Trigonal NbWSi2 from first principles

NbWSi2 was modelled from NbWAs2 (P3m1; itself made from WN by substitution) by replacing As by Si.

Method
PBE: plane-wave DFT (VASP), gave the structure
MACE-MPA-0: machine-learned potential, relaxed for itself

Computing times, on virtual CPUs of a shared server
Method | k-points | One run
PBE (VASP) | 13×13×4 | 2 min on 1 CPU
MACE-MPA-0 | n/a | under 1 s on 1 CPU
One run is the wall time to compute the 4-atom cell from scratch, at fixed geometry with those k-points, plus any analysis of its bands, orbitals and charges, which differs between methods.

A machine-learned potential finds that this structure, once disturbed, distorts and gains at least 560 meV per atom. The density of states is a broadened average over interpolated bands, and can be 20% or more from the value at the Fermi level itself. The Fermi velocity is from interpolated bands, which at times puts it 10 to 20% too low.

Structure
Trigonal, P3m1 (No. 156), with a = 2.840 Å, c = 9.448 Å
Si 1b (1/3, 2/3, 0.055), 1c (2/3, 1/3, 0.547)
Nb 1c (2/3, 1/3, 0.823)
W 1b (1/3, 2/3, 0.324)

Stability
At 0 K, MACE-MPA-0 finds it unstable, with imaginary vibration at the zone centre (down to 109i cm⁻¹). In PBE it is unstable against its elements.

Properties
Property | Method and value
Formation energy (eV/atom) | PBE gives 0.356, MACE-MPA-0 gives 0.316
Volume per atom (Å³) | PBE gives 16.50, MACE-MPA-0 gives 16.80
Density of states at E_F (states/eV per atom) | PBE gives 0.81
Mean Fermi velocity (10⁵ m/s) | PBE gives 4.9

It has no band gap in PBE, and the states at the Fermi level are mainly W d and Nb d.